Relaxed structures: Pt5Pd3

In Pt5Pd3, one Pd atom in 12 was replaced by Ni, Cu or Au. All runs used one cell of 32 atoms, in which the atoms and the lattice relaxed.

Ni substituting for Pd in Pt5Pd3 (R-3m), 1 in 12, spin-polarized, relaxed in PBEsol:
{"group": "C2/m", "cell": {"a": 11.012, "b": 10.99, "c": 7.778, "beta": 90.15}, "sites": [["Ni", "2b", 0, 0.5, 0], ["Pd", "2a", 0, 0, 0], ["Pd", "4f", 0.25, 0.25, 0.5], ["Pd", "8j", 0.1237, 0.3764, 0.2473], ["Pd", "8j", 0.1254, 0.1253, 0.2493], ["Pt", "2c", 0, 0, 0.5], ["Pt", "2d", 0, 0.5, 0.5], ["Pt", "4e", 0.25, 0.25, 0], ["Pt", "4g", 0, 0.2532, 0], ["Pt", "4h", 0, 0.2508, 0.5], ["Pt", "4i", 0.247, 0.5, 0.0004], ["Pt", "4i", 0.2492, 0.5, 0.5004], ["Pt", "8j", 0.1232, 0.3766, 0.7534], ["Pt", "8j", 0.1252, 0.1254, 0.7506]]}

Ni substituting for Pd in Pt5Pd3 (R-3m), 1 in 12, spin-polarized, relaxed in r2SCAN (doubtful):
{"group": "C2/m", "cell": {"a": 11.1, "b": 11.086, "c": 7.823, "beta": 90.12}, "sites": [["Ni", "2b", 0, 0.5, 0], ["Pd", "2a", 0, 0, 0], ["Pd", "4f", 0.25, 0.25, 0.5], ["Pd", "8j", 0.124, 0.3761, 0.2476], ["Pd", "8j", 0.1258, 0.1251, 0.249], ["Pt", "2c", 0, 0, 0.5], ["Pt", "2d", 0, 0.5, 0.5], ["Pt", "4e", 0.25, 0.25, 0], ["Pt", "4g", 0, 0.2522, 0], ["Pt", "4h", 0, 0.2511, 0.5], ["Pt", "4i", 0.2456, 0.5, 0.001], ["Pt", "4i", 0.249, 0.5, 0.5007], ["Pt", "8j", 0.1225, 0.3769, 0.7548], ["Pt", "8j", 0.1253, 0.1255, 0.7512]]}

Cu substituting for Pd in Pt5Pd3 (R-3m), 1 in 12, relaxed in PBEsol:
{"group": "C2/m", "cell": {"a": 11.008, "b": 10.991, "c": 7.79, "beta": 90.23}, "sites": [["Cu", "2b", 0, 0.5, 0], ["Pd", "2a", 0, 0, 0], ["Pd", "4f", 0.25, 0.25, 0.5], ["Pd", "8j", 0.1237, 0.3764, 0.247], ["Pd", "8j", 0.1254, 0.1253, 0.2496], ["Pt", "2c", 0, 0, 0.5], ["Pt", "2d", 0, 0.5, 0.5], ["Pt", "4e", 0.25, 0.25, 0], ["Pt", "4g", 0, 0.2523, 0], ["Pt", "4h", 0, 0.251, 0.5], ["Pt", "4i", 0.2479, 0.5, 0.0003], ["Pt", "4i", 0.249, 0.5, 0.5002], ["Pt", "8j", 0.1236, 0.3764, 0.7531], ["Pt", "8j", 0.1253, 0.1255, 0.7504]]}

Cu substituting for Pd in Pt5Pd3 (R-3m), 1 in 12, relaxed in r2SCAN:
{"group": "C2/m", "cell": {"a": 11.092, "b": 11.054, "c": 7.84, "beta": 90.39}, "sites": [["Cu", "2b", 0, 0.5, 0], ["Pd", "2a", 0, 0, 0], ["Pd", "4f", 0.25, 0.25, 0.5], ["Pd", "8j", 0.1236, 0.3766, 0.2467], ["Pd", "8j", 0.1255, 0.1254, 0.2494], ["Pt", "2c", 0, 0, 0.5], ["Pt", "2d", 0, 0.5, 0.5], ["Pt", "4e", 0.25, 0.25, 0], ["Pt", "4g", 0, 0.2526, 0], ["Pt", "4h", 0, 0.2511, 0.5], ["Pt", "4i", 0.2477, 0.5, 0.0005], ["Pt", "4i", 0.2487, 0.5, 0.5004], ["Pt", "8j", 0.1234, 0.3765, 0.7535], ["Pt", "8j", 0.1254, 0.1256, 0.7505]]}

Au substituting for Pd in Pt5Pd3 (R-3m), 1 in 12, relaxed in PBEsol:
{"group": "C2/m", "cell": {"a": 11.049, "b": 11.029, "c": 7.817, "beta": 90.26}, "sites": [["Au", "2b", 0, 0.5, 0], ["Pd", "2a", 0, 0, 0], ["Pd", "4f", 0.25, 0.25, 0.5], ["Pd", "8j", 0.1248, 0.1249, 0.2506], ["Pd", "8j", 0.1255, 0.3744, 0.2509], ["Pt", "2c", 0, 0, 0.5], ["Pt", "2d", 0, 0.5, 0.5], ["Pt", "4e", 0.25, 0.25, 0], ["Pt", "4g", 0, 0.248, 0], ["Pt", "4h", 0, 0.2499, 0.5], ["Pt", "4i", 0.248, 0, 0.0003], ["Pt", "4i", 0.2499, 0, 0.5002], ["Pt", "8j", 0.125, 0.1249, 0.7495], ["Pt", "8j", 0.126, 0.3742, 0.7483]]}

Au substituting for Pd in Pt5Pd3 (R-3m), 1 in 12, relaxed in r2SCAN:
{"group": "C2/m", "cell": {"a": 11.134, "b": 11.09, "c": 7.87, "beta": 90.46}, "sites": [["Au", "2b", 0, 0.5, 0], ["Pd", "2a", 0, 0, 0], ["Pd", "4f", 0.25, 0.25, 0.5], ["Pd", "8j", 0.1248, 0.1249, 0.2506], ["Pd", "8j", 0.1254, 0.3744, 0.2509], ["Pt", "2c", 0, 0, 0.5], ["Pt", "2d", 0, 0.5, 0.5], ["Pt", "4e", 0.25, 0.25, 0], ["Pt", "4g", 0, 0.2479, 0], ["Pt", "4h", 0, 0.2499, 0.5], ["Pt", "4i", 0.2479, 0, 0.0002], ["Pt", "4i", 0.2498, 0, 0.5003], ["Pt", "8j", 0.125, 0.125, 0.7495], ["Pt", "8j", 0.1261, 0.3742, 0.7483]]}
